Relaxed structures: FePtNi6

A uniaxial stress strained FePtNi6 along [100]. Positive strain is tensile. The atoms and the rest of the lattice relaxed, so that the only stress is the imposed one.

FePtNi6 (P4/mmm), +1% uniaxial strain along [100], spin-polarized, relaxed in PBEsol (VASP):
{"group": "Pmmm", "cell": {"a": 3.538, "b": 3.586, "c": 7.037}, "sites": [["Fe", "1a", 0, 0, 0], ["Ni", "1f", 0.5, 0.5, 0], ["Ni", "1h", 0.5, 0.5, 0.5], ["Ni", "2r", 0, 0.5, 0.2395], ["Ni", "2s", 0.5, 0, 0.2385], ["Pt", "1c", 0, 0, 0.5]]}

FePtNi6 (P4/mmm), +2% uniaxial strain along [100], spin-polarized, relaxed in PBEsol (VASP):
{"group": "Pmmm", "cell": {"a": 3.525, "b": 3.622, "c": 7.013}, "sites": [["Fe", "1a", 0, 0, 0], ["Ni", "1f", 0.5, 0.5, 0], ["Ni", "1h", 0.5, 0.5, 0.5], ["Ni", "2r", 0, 0.5, 0.24], ["Ni", "2s", 0.5, 0, 0.2379], ["Pt", "1c", 0, 0, 0.5]]}

FePtNi6 (P4/mmm), +3% uniaxial strain along [100], spin-polarized, relaxed in PBEsol (VASP):
{"group": "Pmmm", "cell": {"a": 3.512, "b": 3.657, "c": 6.991}, "sites": [["Fe", "1a", 0, 0, 0], ["Ni", "1f", 0.5, 0.5, 0], ["Ni", "1h", 0.5, 0.5, 0.5], ["Ni", "2r", 0, 0.5, 0.2405], ["Ni", "2s", 0.5, 0, 0.2374], ["Pt", "1c", 0, 0, 0.5]]}

FePtNi6 (P4/mmm), +3% uniaxial strain along [100], other dimensions held, spin-polarized, relaxed in PBEsol (VASP):
{"group": "Pmmm", "cell": {"a": 3.551, "b": 3.657, "c": 7.062}, "sites": [["Fe", "1a", 0, 0, 0], ["Ni", "1f", 0.5, 0.5, 0], ["Ni", "1h", 0.5, 0.5, 0.5], ["Ni", "2r", 0, 0.5, 0.2403], ["Ni", "2s", 0.5, 0, 0.238], ["Pt", "1c", 0, 0, 0.5]]}
